Relaxed structures: Pt2Pd

One point defect at a time was put into Pt2Pd: Pd vacancy; Pt vacancy. The perfect cell has 27 atoms. Its lattice was held, and the atoms relaxed.

Pt2Pd (I4/mmm), relaxed in r2SCAN+SOC:
{"group": "I4/mmm", "cell": {"a": 2.776, "c": 11.785}, "sites": [["Pd", "2a", 0, 0, 0], ["Pt", "4e", 0, 0, 0.3337]]}

A neutral Pd vacancy in Pt2Pd (I4/mmm), 27-atom cell, relaxed in r2SCAN:
{"group": "I4/mmm", "cell": {"a": 8.343, "c": 11.739}, "sites": [["Pd", "8h", 0.1677, 0.1677, 0.5], ["Pd", "8i", 0, 0.3254, 0], ["Pt", "4e", 0, 0, 0.3339], ["Pt", "16m", 0.1629, 0.1629, 0.1641], ["Pt", "16n", 0, 0.3337, 0.3339]]}

A neutral Pd vacancy in Pt2Pd (I4/mmm), 27-atom cell, relaxed in PBEsol:
{"group": "I4/mmm", "cell": {"a": 8.292, "c": 11.653}, "sites": [["Pd", "8h", 0.1677, 0.1677, 0.5], ["Pd", "8i", 0, 0.326, 0], ["Pt", "4e", 0, 0, 0.3336], ["Pt", "16m", 0.1633, 0.1633, 0.1641], ["Pt", "16n", 0, 0.3336, 0.334]]}

A neutral Pd vacancy in Pt2Pd (I4/mmm), 27-atom cell, relaxed in r2SCAN+SOC:
{"group": "I4/mmm", "cell": {"a": 8.328, "c": 11.785}, "sites": [["Pd", "8h", 0.1676, 0.1676, 0.5], ["Pd", "8i", 0, 0.3248, 0], ["Pt", "4e", 0, 0, 0.3335], ["Pt", "16m", 0.1633, 0.1633, 0.1646], ["Pt", "16n", 0, 0.3337, 0.3338]]}

A neutral Pt vacancy in Pt2Pd (I4/mmm), 27-atom cell, relaxed in r2SCAN:
{"group": "I4mm", "cell": {"a": 8.343, "c": 11.739}, "sites": [["Pd", "2a", 0, 0, 0.6674], ["Pd", "8c", 0.1642, 0.1642, 0.1628], ["Pd", "8d", 0, 0.3329, 0.6669], ["Pt", "2a", 0, 0, 0.3308], ["Pt", "8c", 0.1625, 0.1625, 0.8378], ["Pt", "8c", 0.1676, 0.1676, 0.5], ["Pt", "8d", 0, 0.328, 0.0004], ["Pt", "8d", 0, 0.333, 0.3324]]}

A neutral Pt vacancy in Pt2Pd (I4/mmm), 27-atom cell, relaxed in PBEsol:
{"group": "I4mm", "cell": {"a": 8.292, "c": 11.653}, "sites": [["Pd", "2a", 0, 0, 0.6674], ["Pd", "8c", 0.1642, 0.1642, 0.1632], ["Pd", "8d", 0, 0.3329, 0.6669], ["Pt", "2a", 0, 0, 0.3311], ["Pt", "8c", 0.1628, 0.1628, 0.8374], ["Pt", "8c", 0.1677, 0.1677, 0.5001], ["Pt", "8d", 0, 0.3284, 0.0003], ["Pt", "8d", 0, 0.333, 0.3324]]}

A neutral Pt vacancy in Pt2Pd (I4/mmm), 27-atom cell, relaxed in r2SCAN+SOC:
{"group": "I4mm", "cell": {"a": 8.328, "c": 11.785}, "sites": [["Pd", "2a", 0, 0, 0.6675], ["Pd", "8c", 0.1643, 0.1643, 0.1629], ["Pd", "8d", 0, 0.3328, 0.6669], ["Pt", "2a", 0, 0, 0.3311], ["Pt", "8c", 0.1628, 0.1628, 0.8379], ["Pt", "8c", 0.1675, 0.1675, 0.4997], ["Pt", "8d", 0, 0.3282, 0.0001], ["Pt", "8d", 0, 0.3331, 0.3327]]}
